Ga3SbTe6 (R3m)

Ga3SbTe6 was built from Bi3SbTe6 (R3m; itself made from Bi2Te3 by substitution) by replacing Bi by Ga.

VASP relaxed the cell in PBE+D3(BJ), with PBE PAW potentials (Ga_d, Sb, Te), a 450 eV cutoff, Gaussian smearing of 0.1 eV.

Computing times, on virtual CPUs of a shared server
Method | k-points | One run
PBE+D3(BJ) (VASP) | 9×9×9 | 4 min on 8 CPUs
One run is the wall time to compute the 10-atom cell from scratch, at fixed geometry with those k-points, plus any analysis of its bands, orbitals and charges, which differs between methods.

The density of states is a broadened average over interpolated bands, and can be 20% or more from the value at the Fermi level itself.

The crystal is trigonal (R3m). Its primitive cell in JSON:
{"lattice_angstrom": [[2.0485, -3.5481, 0.0], [4.097, 0.0, 0.0], [-2.0485, -1.1827, 18.6856]], "species": ["Sb", "Te", "Te", "Te", "Te", "Te", "Te", "Ga", "Ga", "Ga"], "fractional": [[0.8012, 0.3976, 0.5965], [0.6082, 0.7837, 0.1755], [0.9989, 0.0022, 0.0033], [0.895, 0.21, 0.315], [0.1023, 0.7955, 0.6932], [0.5042, 0.9916, 0.4874], [0.3897, 0.2207, 0.831], [0.6972, 0.6055, 0.9083], [0.2033, 0.5933, 0.39], [0.3001, 0.3999, 0.0998]]}

Method | Formation energy (eV/atom) | Volume per atom (Å³) | Density of states at E_F (states/eV per atom)
PBE+D3(BJ) | −0.163 | 27.16 | 0.41

It has no band gap in PBE+D3(BJ), and the states at the Fermi level are mainly Te p.